Relaxed structures: Sc4Co2Cu

Films of Sc4Co2Cu with (0001) faces were cut to different thicknesses. Each has the bulk's composition, and bare surfaces. Indices refer to the conventional cell of the ordered crystal (R-3m). The in-plane lattice was held at the bulk's, and all atoms relaxed.

Sc4Co2Cu (R-3m), relaxed in r2SCAN+rVV10:
{"group": "R-3m", "cell": {"a": 4.418, "c": 21.208}, "sites": [["Co", "6c", 0, 0, 0.2542], ["Cu", "3a", 0, 0, 0], ["Sc", "6c", 0, 0, 0.1294], ["Sc", "6c", 0, 0, 0.3807]]}

The (0001) surface of Sc4Co2Cu (R-3m), 7.0 Å film, relaxed in r2SCAN:
7
Lattice="4.4331 0 0 -2.2166 3.8392 0 0 0 18.4524" pbc="T T F"
Sc 2.217 1.28 6.491
Co 0 0 7.542
Sc 0 2.559 8.275
Cu 2.217 1.28 9.226
Sc 0 0 10.177
Co 0 2.559 10.911
Sc 2.217 1.28 11.961

The (0001) surface of Sc4Co2Cu (R-3m), 7.0 Å film, relaxed in PBEsol:
7
Lattice="4.3926 0 0 -2.1963 3.8041 0 0 0 18.4524" pbc="T T F"
Sc 2.196 1.268 6.512
Co 0 0 7.562
Sc 0 2.536 8.284
Cu 2.196 1.268 9.226
Sc 0 0 10.168
Co 0 2.536 10.89
Sc 2.196 1.268 11.941

The (0001) surface of Sc4Co2Cu (R-3m), 7.0 Å film, relaxed in r2SCAN+rVV10:
7
Lattice="4.4178 0 0 -2.2089 3.8259 0 0 0 18.4524" pbc="T T F"
Sc 2.209 1.275 6.489
Co 0 0 7.547
Sc 0 2.551 8.275
Cu 2.209 1.275 9.226
Sc 0 0 10.177
Co 0 2.551 10.905
Sc 2.209 1.275 11.963

The (0001) surface of Sc4Co2Cu (R-3m), 14.1 Å film, relaxed in r2SCAN:
14
Lattice="4.4331 0 0 -2.2166 3.8392 0 0 0 25.4971" pbc="T T F"
Sc 2.217 1.28 6.462
Co 0 0 7.552
Sc 0 2.559 8.239
Cu 2.217 1.28 9.155
Sc 0 0 10.194
Co 0 2.559 10.917
Sc 2.217 1.28 11.945
Sc 0 2.559 13.552
Co 2.217 1.28 14.58
Sc 0 0 15.303
Cu 0 2.559 16.342
Sc 2.217 1.28 17.258
Co 0 0 17.945
Sc 0 2.559 19.035

The (0001) surface of Sc4Co2Cu (R-3m), 14.1 Å film, relaxed in PBEsol:
14
Lattice="4.3926 0 0 -2.1963 3.8041 0 0 0 25.4971" pbc="T T F"
Sc 2.196 1.268 6.505
Co 0 0 7.597
Sc 0 2.536 8.274
Cu 2.196 1.268 9.175
Sc 0 0 10.208
Co 0 2.536 10.931
Sc 2.196 1.268 11.945
Sc 0 2.536 13.552
Co 2.196 1.268 14.566
Sc 0 0 15.29
Cu 0 2.536 16.322
Sc 2.196 1.268 17.223
Co 0 0 17.9
Sc 0 2.536 18.992

The (0001) surface of Sc4Co2Cu (R-3m), 14.1 Å film, relaxed in r2SCAN+rVV10:
14
Lattice="4.4178 0 0 -2.2089 3.8259 0 0 0 25.4971" pbc="T T F"
Sc 2.209 1.275 6.47
Co 0 0 7.568
Sc 0 2.551 8.251
Cu 2.209 1.275 9.166
Sc 0 0 10.206
Co 0 2.551 10.921
Sc 2.209 1.275 11.949
Sc 0 2.551 13.548
Co 2.209 1.275 14.577
Sc 0 0 15.291
Cu 0 2.551 16.331
Sc 2.209 1.275 17.246
Co 0 0 17.929
Sc 0 2.551 19.027

The (0001) surface of Sc4Co2Cu (R-3m), 21.1 Å film, relaxed in r2SCAN:
21
Lattice="4.4331 0 0 -2.2166 3.8392 0 0 0 32.5419" pbc="T T F"
Sc 2.217 1.28 6.437
Co 0 0 7.528
Sc 0 2.559 8.213
Cu 2.217 1.28 9.131
Sc 0 0 10.168
Co 0 2.559 10.892
Sc 2.217 1.28 11.921
Sc 0 2.559 13.52
Co 2.217 1.28 14.583
Sc 0 0 15.264
Cu 0 2.559 16.271
Sc 2.217 1.28 17.278
Co 0 0 17.959
Sc 0 2.559 19.021
Sc 0 0 20.621
Co 0 2.559 21.65
Sc 2.217 1.28 22.373
Cu 0 0 23.411
Sc 0 2.559 24.329
Co 2.217 1.28 25.014
Sc 0 0 26.105

The (0001) surface of Sc4Co2Cu (R-3m), 21.1 Å film, relaxed in PBEsol:
21
Lattice="4.3926 0 0 -2.1963 3.8041 0 0 0 32.5419" pbc="T T F"
Sc 2.196 1.268 6.504
Co 0 0 7.596
Sc 0 2.536 8.271
Cu 2.196 1.268 9.174
Sc 0 0 10.205
Co 0 2.536 10.929
Sc 2.196 1.268 11.944
Sc 0 2.536 13.545
Co 2.196 1.268 14.595
Sc 0 0 15.277
Cu 0 2.536 16.271
Sc 2.196 1.268 17.265
Co 0 0 17.947
Sc 0 2.536 18.997
Sc 0 0 20.598
Co 0 2.536 21.612
Sc 2.196 1.268 22.337
Cu 0 0 23.368
Sc 0 2.536 24.27
Co 2.196 1.268 24.946
Sc 0 0 26.038

The (0001) surface of Sc4Co2Cu (R-3m), 21.1 Å film, relaxed in r2SCAN+rVV10:
21
Lattice="4.4178 0 0 -2.2089 3.8259 0 0 0 32.5419" pbc="T T F"
Sc 2.209 1.275 6.457
Co 0 0 7.555
Sc 0 2.551 8.237
Cu 2.209 1.275 9.154
Sc 0 0 10.192
Co 0 2.551 10.906
Sc 2.209 1.275 11.937
Sc 0 2.551 13.528
Co 2.209 1.275 14.591
Sc 0 0 15.265
Cu 0 2.551 16.271
Sc 2.209 1.275 17.277
Co 0 0 17.951
Sc 0 2.551 19.014
Sc 0 0 20.605
Co 0 2.551 21.635
Sc 2.209 1.275 22.35
Cu 0 0 23.388
Sc 0 2.551 24.305
Co 2.209 1.275 24.986
Sc 0 0 26.085
